Relaxed structures: CdO

The crystal structure of CdO was changed from rocksalt to P63/mmc or Pm-3m. The composition was held, and the atoms and the lattice relaxed within each structure's symmetry.

CdO (P63/mmc), relaxed in r2SCAN (VASP):
{"group": "P6_3/mmc", "cell": {"a": 3.883, "c": 4.753}, "sites": [["Cd", "2c", "1/3", "2/3", 0.25], ["O", "2d", "1/3", "2/3", 0.75]]}

CdO (P63/mmc), relaxed in PBEsol (Quantum ESPRESSO):
{"group": "P6_3/mmc", "cell": {"a": 3.857, "c": 4.746}, "sites": [["Cd", "2c", "1/3", "2/3", 0.25], ["O", "2d", "1/3", "2/3", 0.75]]}

CdO (P63/mmc), relaxed in LDA (VASP):
{"group": "P6_3/mmc", "cell": {"a": 3.821, "c": 4.693}, "sites": [["Cd", "2c", "1/3", "2/3", 0.25], ["O", "2d", "1/3", "2/3", 0.75]]}

CdO (P63/mmc), relaxed in r2SCAN+D3(BJ) (VASP):
{"group": "P6_3/mmc", "cell": {"a": 3.87, "c": 4.734}, "sites": [["Cd", "2c", "1/3", "2/3", 0.25], ["O", "2d", "1/3", "2/3", 0.75]]}

CdO (Pm-3m), unstable to distortion according to a learned potential, relaxed in LDA (VASP):
{"group": "Pm-3m", "cell": {"a": 2.858}, "sites": [["Cd", "1a", 0, 0, 0], ["O", "1b", 0.5, 0.5, 0.5]]}

CdO (Pm-3m), unstable to distortion according to a learned potential, relaxed in r2SCAN+D3(BJ) (VASP):
{"group": "Pm-3m", "cell": {"a": 2.887}, "sites": [["Cd", "1a", 0, 0, 0], ["O", "1b", 0.5, 0.5, 0.5]]}
